Relaxed structures: LaTaO4

In LaTaO4, one O atom in 16 (site 3 of 4) was replaced by H, C or Br. All runs used one cell of 24 atoms, in which the atoms and the lattice relaxed.

LaTaO4 (Cmc21), relaxed in PBEsol:
{"group": "Cmc2_1", "cell": {"a": 3.941, "b": 14.664, "c": 5.602}, "sites": [["La", "4a", 0, 0.1727, 0.0128], ["O", "4a", 0, 0.0876, 0.4297], ["O", "4a", 0, 0.3004, 0.7555], ["O", "4a", 0, 0.3353, 0.2325], ["O", "4a", 0, 0.469, 0.62], ["Ta", "4a", 0, 0.4145, 0.9635]]}

H substituting for O (site 3 of 4) in LaTaO4 (Cmc21), 1 in 16, relaxed in PBEsol:
24
Lattice="-3.9552 -0.0377 5.511 -3.9485 0.0421 -5.5063 -1.9717 -7.3366 0.053" pbc="T T T"
La -5.913 -4.74 -2.808
Ta -5.921 -1.243 -2.551
O -3.941 -1.345 -2.418
O -1.947 -2.957 -1.522
O -5.939 -2.879 -1.351
O -7.805 -4.868 -1.195
O -4.039 -4.877 -1.198
O -6.051 -0.413 -0.706
O -1.865 -0.457 -0.643
La -7.923 -2.587 -0.049
La -3.923 -2.549 -0.046
Ta -7.879 -6.073 0.294
Ta -3.974 -6.045 0.325
O -1.975 -5.871 0.305
O -5.925 -6.27 0.482
O -4.125 -4.369 1.447
O -1.963 -2.536 1.448
H -5.945 -2.227 1.396
O -7.726 -4.378 1.456
O -8.041 -6.86 2.182
O -3.81 -6.859 2.184
La -5.929 -5.119 2.932
O -3.967 -1.278 2.882
Ta -5.934 -1.219 3.048

C substituting for O (site 3 of 4) in LaTaO4 (Cmc21), 1 in 16, spin-polarized, relaxed in PBEsol:
24
Lattice="-3.9284 -0.0063 5.7118 -3.9288 0.0054 -5.712 -1.9652 -7.3255 0.0075" pbc="T T T"
La -5.888 -4.801 -2.954
Ta -5.893 -1.243 -2.666
O -3.928 -1.199 -2.414
O -5.887 -2.928 -1.54
O -1.972 -2.936 -1.524
O -3.93 -4.968 -1.303
O -7.858 -4.934 -1.304
O -5.883 -0.469 -0.68
O -1.973 -0.5 -0.582
La -7.867 -2.587 -0.141
La -3.919 -2.57 -0.144
Ta -7.857 -6.093 0.199
Ta -3.93 -6.078 0.246
O -1.963 -6.067 0.435
O -5.896 -6.047 0.438
O -7.875 -4.408 1.389
O -3.912 -4.4 1.391
C -5.892 -2.435 1.501
O -1.966 -2.376 1.533
O -7.845 -6.844 2.168
O -3.944 -6.845 2.196
La -5.898 -4.848 2.763
Ta -5.892 -1.137 3.158
O -3.929 -1.213 3.316

Br substituting for O (site 3 of 4) in LaTaO4 (Cmc21), 1 in 16, relaxed in PBEsol:
24
Lattice="-3.9764 0.0481 5.8281 -3.9473 -0.0712 -5.8074 -2.0031 -7.4818 -0.0755" pbc="T T T"
La -5.9 -4.851 -3.086
Ta -5.953 -1.304 -2.676
O -3.959 -1.209 -2.462
Ta -1.998 -0.982 -2.339
O -1.986 -2.972 -1.666
O -5.946 -3.026 -1.551
O -7.985 -5.089 -1.374
O -3.93 -5.096 -1.382
O -5.857 -0.416 -0.756
O -2.068 -0.488 -0.517
La -3.851 -2.784 -0.381
La -8.046 -2.882 -0.34
Ta -7.932 -6.293 0.176
Ta -3.966 -6.166 0.289
O -1.996 -6.237 0.299
O -5.961 -6.103 0.385
O -7.994 -4.554 1.346
O -3.915 -4.519 1.349
Br -5.93 -2.454 1.475
O -2.025 -2.411 1.612
O -4.037 -6.982 2.142
O -7.927 -6.949 2.178
La -5.976 -5.215 2.836
O -3.985 -1.08 3.458
